Computed properties of Ge2ZnO2BrCl (P-1)

This crystal was built from Sn2ZnO2Cl2 (C2/m) by replacing Sn by Ge, then replacing 50% of the Cl by Br in an ordered pattern.

How was it computed?
r2SCAN+rVV10: meta-GGA DFT (VASP), gave the structure
HSE06: hybrid DFT (VASP), at the r2SCAN+rVV10 geometry
rev-vdW-DF2: plane-wave DFT (VASP), relaxed for itself

Computing times, on virtual CPUs of a shared Intel Xeon server
Method | k-points | One run
r2SCAN+rVV10 (VASP) | 4×4×4 | 4.4 min on 16 CPUs
rev-vdW-DF2 (VASP) | 4×4×4 | 1.8 min on 8 CPUs
r2SCAN (VASP) | 4×4×4 | 9 min on 4 CPUs
SCAN0 (VASP) | 2×2×2 | 2.8 min on 16 CPUs
HSE06 (VASP) | 2×2×2 | 3.2 min on 16 CPUs
One run is the wall time to compute the 14-atom cell from scratch, at fixed geometry with those k-points, plus any analysis of its bands, orbitals and charges, which differs between methods.

The formation energy's elemental references include the Br2 molecule.

Where are the atoms?
data_Ge2ZnO2BrCl
_symmetry_space_group_name_H-M 'P-1'
_symmetry_Int_Tables_number 2
_cell_length_a 6.101
_cell_length_b 6.672
_cell_length_c 6.905
_cell_angle_alpha 75.13
_cell_angle_beta 73.61
_cell_angle_gamma 73.48
loop_
_atom_site_label
_atom_site_fract_x
_atom_site_fract_y
_atom_site_fract_z
O1 0.3353 0.0582 0.4012
O2 0.3357 0.0579 0.9022
Br1 0.1396 0.6995 0.2888
Cl1 0.8726 0.2691 0.2149
Zn1 0 0 0
Zn2 0 0 0.5
Ge1 0.4203 0.2087 0.0915
Ge2 0.4233 0.2081 0.593

What does the calculation predict?
Property | r2SCAN+rVV10 | HSE06 | rev-vdW-DF2
Band gap (eV) | 2.69 | 3.38 | 2.38
Formation energy (eV/atom) | −1.234 | n/a | −1.224
Volume per atom (Å³) | 18.12 | n/a | 18.39
Harmonic-mean electron mass (m_e) | n/a | n/a | 0.498

In r2SCAN+rVV10 the valence edge is mainly O p and Ge s; the conduction edge is mainly Ge p. SCAN0 typically makes a semiconductor's gap 0.7 eV too wide. The hybrid SCAN0 in the program VASP disagrees on the band gap, giving 4.35 eV.